Tetragonal Ta2AuZn from first principles

Ta2AuZn was derived from Ta2AuAl (P4/mmm) by replacing Al by Zn.

Structure relaxed by r2SCAN in our DFT code. Relaxed separately: the hybrid HSE06 (our DFT code).

Computing times, on virtual CPUs of a shared AMD EPYC server
Method | k-points | One run
r2SCAN (our DFT code) | 13×13×5 | 34 s on 1 CPU
OFR2 (VASP) | 13×13×5 | not given
rSCAN (VASP) | 13×13×5 | not given
HSE06 (our DFT code) | 11×11×4 | 29 s on 4 CPUs
HSEsol (our DFT code) | 11×11×4 | 30 s on 4 CPUs
One run is the wall time to compute the 4-atom cell from scratch, at fixed geometry with those k-points, plus any analysis of its bands, orbitals and charges, which differs between methods.

The plasma energy is the unscreened one, from the bands' slopes on the Fermi surface, which was sampled on a fine grid of its own, and not on the k-mesh. It is not the plasmon's energy, which is shifted by transitions between bands. Among metals that have been measured, Drude fits to optical data mostly come within 10% of such values for simple and noble metals. They are up to about 40% lower for transition metals and their compounds, and lower still for strongly correlated ones. The mean over directions is a root mean square, and can be far from the value in any one direction: here the values in the basal plane and along c differ by a factor of up to 1.7. Spin-orbit coupling can matter with Au and Ta: in tests on metals with 5d elements, it lowered the plasma energy by 5% typically and 17% at most. The resistivity is only the part that phonons cause in a perfect, ordered crystal, by the Boltzmann equation with harmonic phonons and no thermal expansion. In tests, half of 74 compounds measured 1.1 to 2 times r2SCAN's value, or 1.2 to 2.1 times PBEsol's, in part from their defects. A quarter measured more, carbides often several times as much, and a few about a third less than was computed. Spin-orbit coupling is left out, and can matter with Au or Ta: in tests with Ta, W, Re, Ir and Pt, leaving it out put the resistivity 4 to 36% low. The mean over directions is the inverse of the mean conductivity, and is near a polycrystal's value. HSE06 tends to make a metal's bands too wide and its moments too large, so a GGA is often nearer to measurement.

Formation energy (eV/atom): r2SCAN gives −0.051, HSE06 gives −0.018
Volume per atom (Å³): r2SCAN gives 16.46, HSE06 gives 16.60
Resistivity from phonons at 300 K (mean over directions), in μΩ cm: r2SCAN gives 17.4
Drude plasma energy (mean over directions), in eV: r2SCAN gives 5.93

It has no band gap in r2SCAN, and the states at the Fermi level are mainly Ta d. It has none in HSE06 or HSEsol either.

At 0 K, r2SCAN finds no imaginary vibration in a supercell of 200 atoms.

data_Ta2AuZn
_symmetry_space_group_name_H-M 'P4/mmm'
_symmetry_Int_Tables_number 123
_cell_length_a 2.849
_cell_length_b 2.849
_cell_length_c 8.112
_cell_angle_alpha 90
_cell_angle_beta 90
_cell_angle_gamma 90
loop_
_atom_site_label
_atom_site_fract_x
_atom_site_fract_y
_atom_site_fract_z
Zn1 0.5 0.5 0.5
Ta1 0 0 0.2632
Au1 0.5 0.5 0